Relaxed structures: TaNi6Cd

Biaxial strain was applied to TaNi6Cd in the (001) plane. Positive strain is tensile. The atoms and the rest of the lattice relaxed, so that the only stress is the imposed one.

TaNi6Cd (P4/mmm), relaxed in LDA (GPAW):
{"group": "P4/mmm", "cell": {"a": 3.604, "c": 7.191}, "sites": [["Cd", "1b", 0, 0, 0.5], ["Ni", "1c", 0.5, 0.5, 0], ["Ni", "1d", 0.5, 0.5, 0.5], ["Ni", "4i", 0, 0.5, 0.242], ["Ta", "1a", 0, 0, 0]]}

TaNi6Cd (P4/mmm), relaxed in BEEF-vdW (VASP):
{"group": "P4/mmm", "cell": {"a": 3.72, "c": 7.438}, "sites": [["Cd", "1b", 0, 0, 0.5], ["Ni", "1c", 0.5, 0.5, 0], ["Ni", "1d", 0.5, 0.5, 0.5], ["Ni", "4i", 0, 0.5, 0.2389], ["Ta", "1a", 0, 0, 0]]}

TaNi6Cd (P4/mmm), relaxed in LAK (VASP):
{"group": "P4/mmm", "cell": {"a": 3.743, "c": 7.413}, "sites": [["Cd", "1b", 0, 0, 0.5], ["Ni", "1c", 0.5, 0.5, 0], ["Ni", "1d", 0.5, 0.5, 0.5], ["Ni", "4i", 0, 0.5, 0.2393], ["Ta", "1a", 0, 0, 0]]}

TaNi6Cd (P4/mmm), -1% biaxial strain in the (001) plane, relaxed in r2SCAN (VASP):
{"group": "P4/mmm", "cell": {"a": 3.63, "c": 7.389}, "sites": [["Cd", "1b", 0, 0, 0.5], ["Ni", "1c", 0.5, 0.5, 0], ["Ni", "1d", 0.5, 0.5, 0.5], ["Ni", "4i", 0, 0.5, 0.2405], ["Ta", "1a", 0, 0, 0]]}

TaNi6Cd (P4/mmm), -1% biaxial strain in the (001) plane, relaxed in PBEsol (VASP):
{"group": "P4/mmm", "cell": {"a": 3.612, "c": 7.366}, "sites": [["Cd", "1b", 0, 0, 0.5], ["Ni", "1c", 0.5, 0.5, 0], ["Ni", "1d", 0.5, 0.5, 0.5], ["Ni", "4i", 0, 0.5, 0.2407], ["Ta", "1a", 0, 0, 0]]}

TaNi6Cd (P4/mmm), -1% biaxial strain in the (001) plane, relaxed in BEEF-vdW (VASP):
{"group": "P4/mmm", "cell": {"a": 3.683, "c": 7.525}, "sites": [["Cd", "1b", 0, 0, 0.5], ["Ni", "1c", 0.5, 0.5, 0], ["Ni", "1d", 0.5, 0.5, 0.5], ["Ni", "4i", 0, 0.5, 0.2389], ["Ta", "1a", 0, 0, 0]]}

TaNi6Cd (P4/mmm), -1% biaxial strain in the (001) plane, relaxed in LAK (VASP):
{"group": "P4/mmm", "cell": {"a": 3.706, "c": 7.513}, "sites": [["Cd", "1b", 0, 0, 0.5], ["Ni", "1c", 0.5, 0.5, 0], ["Ni", "1d", 0.5, 0.5, 0.5], ["Ni", "4i", 0, 0.5, 0.2395], ["Ta", "1a", 0, 0, 0]]}

TaNi6Cd (P4/mmm), -2% biaxial strain in the (001) plane, relaxed in r2SCAN (VASP):
{"group": "P4/mmm", "cell": {"a": 3.593, "c": 7.481}, "sites": [["Cd", "1b", 0, 0, 0.5], ["Ni", "1c", 0.5, 0.5, 0], ["Ni", "1d", 0.5, 0.5, 0.5], ["Ni", "4i", 0, 0.5, 0.2405], ["Ta", "1a", 0, 0, 0]]}

TaNi6Cd (P4/mmm), -2% biaxial strain in the (001) plane, relaxed in PBEsol (VASP):
{"group": "P4/mmm", "cell": {"a": 3.575, "c": 7.455}, "sites": [["Cd", "1b", 0, 0, 0.5], ["Ni", "1c", 0.5, 0.5, 0], ["Ni", "1d", 0.5, 0.5, 0.5], ["Ni", "4i", 0, 0.5, 0.2407], ["Ta", "1a", 0, 0, 0]]}

TaNi6Cd (P4/mmm), -2% biaxial strain in the (001) plane, relaxed in BEEF-vdW (VASP):
{"group": "P4/mmm", "cell": {"a": 3.645, "c": 7.611}, "sites": [["Cd", "1b", 0, 0, 0.5], ["Ni", "1c", 0.5, 0.5, 0], ["Ni", "1d", 0.5, 0.5, 0.5], ["Ni", "4i", 0, 0.5, 0.239], ["Ta", "1a", 0, 0, 0]]}

TaNi6Cd (P4/mmm), -2% biaxial strain in the (001) plane, relaxed in LAK (VASP):
{"group": "P4/mmm", "cell": {"a": 3.669, "c": 7.602}, "sites": [["Cd", "1b", 0, 0, 0.5], ["Ni", "1c", 0.5, 0.5, 0], ["Ni", "1d", 0.5, 0.5, 0.5], ["Ni", "4i", 0, 0.5, 0.2388], ["Ta", "1a", 0, 0, 0]]}

TaNi6Cd (P4/mmm), -3% biaxial strain in the (001) plane, relaxed in r2SCAN (VASP):
{"group": "P4/mmm", "cell": {"a": 3.556, "c": 7.57}, "sites": [["Cd", "1b", 0, 0, 0.5], ["Ni", "1c", 0.5, 0.5, 0], ["Ni", "1d", 0.5, 0.5, 0.5], ["Ni", "4i", 0, 0.5, 0.2406], ["Ta", "1a", 0, 0, 0]]}

TaNi6Cd (P4/mmm), -3% biaxial strain in the (001) plane, relaxed in PBEsol (VASP):
{"group": "P4/mmm", "cell": {"a": 3.539, "c": 7.542}, "sites": [["Cd", "1b", 0, 0, 0.5], ["Ni", "1c", 0.5, 0.5, 0], ["Ni", "1d", 0.5, 0.5, 0.5], ["Ni", "4i", 0, 0.5, 0.2407], ["Ta", "1a", 0, 0, 0]]}

TaNi6Cd (P4/mmm), -3% biaxial strain in the (001) plane, relaxed in LDA (GPAW):
{"group": "P4/mmm", "cell": {"a": 3.496, "c": 7.446}, "sites": [["Cd", "1b", 0, 0, 0.5], ["Ni", "1c", 0.5, 0.5, 0], ["Ni", "1d", 0.5, 0.5, 0.5], ["Ni", "4i", 0, 0.5, 0.242], ["Ta", "1a", 0, 0, 0]]}

TaNi6Cd (P4/mmm), -3% biaxial strain in the (001) plane, relaxed in BEEF-vdW (VASP):
{"group": "P4/mmm", "cell": {"a": 3.608, "c": 7.697}, "sites": [["Cd", "1b", 0, 0, 0.5], ["Ni", "1c", 0.5, 0.5, 0], ["Ni", "1d", 0.5, 0.5, 0.5], ["Ni", "4i", 0, 0.5, 0.2391], ["Ta", "1a", 0, 0, 0]]}

TaNi6Cd (P4/mmm), -3% biaxial strain in the (001) plane, relaxed in LAK (VASP):
{"group": "P4/mmm", "cell": {"a": 3.631, "c": 7.685}, "sites": [["Cd", "1b", 0, 0, 0.5], ["Ni", "1c", 0.5, 0.5, 0], ["Ni", "1d", 0.5, 0.5, 0.5], ["Ni", "4i", 0, 0.5, 0.2388], ["Ta", "1a", 0, 0, 0]]}

TaNi6Cd (P4/mmm), -3% biaxial strain in the (001) plane, other dimensions held, relaxed in r2SCAN (VASP):
{"group": "P4/mmm", "cell": {"a": 3.556, "c": 7.299}, "sites": [["Cd", "1b", 0, 0, 0.5], ["Ni", "1c", 0.5, 0.5, 0], ["Ni", "1d", 0.5, 0.5, 0.5], ["Ni", "4i", 0, 0.5, 0.2425], ["Ta", "1a", 0, 0, 0]]}

TaNi6Cd (P4/mmm), -3% biaxial strain in the (001) plane, other dimensions held, relaxed in PBEsol (VASP):
{"group": "P4/mmm", "cell": {"a": 3.539, "c": 7.279}, "sites": [["Cd", "1b", 0, 0, 0.5], ["Ni", "1c", 0.5, 0.5, 0], ["Ni", "1d", 0.5, 0.5, 0.5], ["Ni", "4i", 0, 0.5, 0.2426], ["Ta", "1a", 0, 0, 0]]}

TaNi6Cd (P4/mmm), -3% biaxial strain in the (001) plane, other dimensions held, relaxed in BEEF-vdW (VASP):
{"group": "P4/mmm", "cell": {"a": 3.608, "c": 7.439}, "sites": [["Cd", "1b", 0, 0, 0.5], ["Ni", "1c", 0.5, 0.5, 0], ["Ni", "1d", 0.5, 0.5, 0.5], ["Ni", "4i", 0, 0.5, 0.2411], ["Ta", "1a", 0, 0, 0]]}

TaNi6Cd (P4/mmm), -3% biaxial strain in the (001) plane, other dimensions held, relaxed in LAK (VASP):
{"group": "P4/mmm", "cell": {"a": 3.631, "c": 7.411}, "sites": [["Cd", "1b", 0, 0, 0.5], ["Ni", "1c", 0.5, 0.5, 0], ["Ni", "1d", 0.5, 0.5, 0.5], ["Ni", "4i", 0, 0.5, 0.2426], ["Ta", "1a", 0, 0, 0]]}
